Relaxed structures: Zr3Fe

In Zr3Fe, one Fe atom in 8 was replaced by Mn, Co or Zn. All runs used one cell of 32 atoms, in which the atoms and the lattice relaxed.

Zr3Fe (P4/mmm), spin-polarized, relaxed in r2SCAN (doubtful):
{"group": "P4/mmm", "cell": {"a": 3.257, "c": 7.462}, "sites": [["Fe", "1b", 0, 0, 0.5], ["Zr", "1a", 0, 0, 0], ["Zr", "2h", 0.5, 0.5, 0.2922]]}

Mn substituting for Fe in Zr3Fe (P4/mmm), 1 in 8, spin-polarized, relaxed in PBEsol:
{"group": "I4/mmm", "cell": {"a": 9.013, "c": 14.69}, "sites": [["Fe", "2b", 0, 0, 0.5], ["Fe", "4c", 0, 0.5, 0], ["Fe", "8h", 0.2497, 0.2497, 0.5], ["Mn", "2a", 0, 0, 0], ["Zr", "4d", 0, 0.5, 0.25], ["Zr", "4e", 0, 0, 0.2499], ["Zr", "8f", 0.25, 0.25, 0.25], ["Zr", "16n", 0, 0.2498, 0.1043], ["Zr", "16n", 0, 0.2501, 0.3957]]}

Mn substituting for Fe in Zr3Fe (P4/mmm), 1 in 8, spin-polarized, relaxed in r2SCAN (doubtful):
{"group": "I4/mmm", "cell": {"a": 9.243, "c": 14.987}, "sites": [["Fe", "2b", 0, 0, 0.5], ["Fe", "4c", 0, 0.5, 0], ["Fe", "8h", 0.2425, 0.2425, 0], ["Mn", "2a", 0, 0, 0], ["Zr", "4d", 0, 0.5, 0.25], ["Zr", "4e", 0, 0, 0.2481], ["Zr", "8f", 0.25, 0.25, 0.25], ["Zr", "16n", 0, 0.2477, 0.3951], ["Zr", "16n", 0, 0.2584, 0.106]]}

Co substituting for Fe in Zr3Fe (P4/mmm), 1 in 8, spin-polarized, relaxed in PBEsol:
{"group": "I4/mmm", "cell": {"a": 9.03, "c": 14.665}, "sites": [["Co", "2a", 0, 0, 0], ["Fe", "2b", 0, 0, 0.5], ["Fe", "4c", 0, 0.5, 0], ["Fe", "8h", 0.25, 0.25, 0], ["Zr", "4d", 0, 0.5, 0.25], ["Zr", "4e", 0, 0, 0.2499], ["Zr", "8f", 0.25, 0.25, 0.25], ["Zr", "16n", 0, 0.2498, 0.3956], ["Zr", "16n", 0, 0.251, 0.1044]]}

Co substituting for Fe in Zr3Fe (P4/mmm), 1 in 8, spin-polarized, relaxed in r2SCAN (doubtful):
{"group": "I4/mmm", "cell": {"a": 9.199, "c": 14.945}, "sites": [["Co", "2a", 0, 0, 0], ["Fe", "2b", 0, 0, 0.5], ["Fe", "4c", 0, 0.5, 0], ["Fe", "8h", 0.249, 0.249, 0], ["Zr", "4d", 0, 0.5, 0.25], ["Zr", "4e", 0, 0, 0.2503], ["Zr", "8f", 0.25, 0.25, 0.25], ["Zr", "16n", 0, 0.2501, 0.396], ["Zr", "16n", 0, 0.2507, 0.1043]]}

Zn substituting for Fe in Zr3Fe (P4/mmm), 1 in 8, spin-polarized, relaxed in PBEsol:
{"group": "I4/mmm", "cell": {"a": 9.058, "c": 14.704}, "sites": [["Fe", "2b", 0, 0, 0.5], ["Fe", "4c", 0, 0.5, 0], ["Fe", "8h", 0.2488, 0.2488, 0], ["Zn", "2a", 0, 0, 0], ["Zr", "4d", 0, 0.5, 0.25], ["Zr", "4e", 0, 0, 0.2482], ["Zr", "8f", 0.25, 0.25, 0.25], ["Zr", "16n", 0, 0.2487, 0.3954], ["Zr", "16n", 0, 0.257, 0.1055]]}

Zn substituting for Fe in Zr3Fe (P4/mmm), 1 in 8, spin-polarized, relaxed in r2SCAN (doubtful):
{"group": "I4/mmm", "cell": {"a": 9.215, "c": 15.009}, "sites": [["Fe", "2b", 0, 0, 0.5], ["Fe", "4c", 0, 0.5, 0], ["Fe", "8h", 0.2466, 0.2466, 0], ["Zn", "2a", 0, 0, 0], ["Zr", "4d", 0, 0.5, 0.25], ["Zr", "4e", 0, 0, 0.25], ["Zr", "8f", 0.25, 0.25, 0.25], ["Zr", "16n", 0, 0.2489, 0.3959], ["Zr", "16n", 0, 0.2566, 0.1056]]}
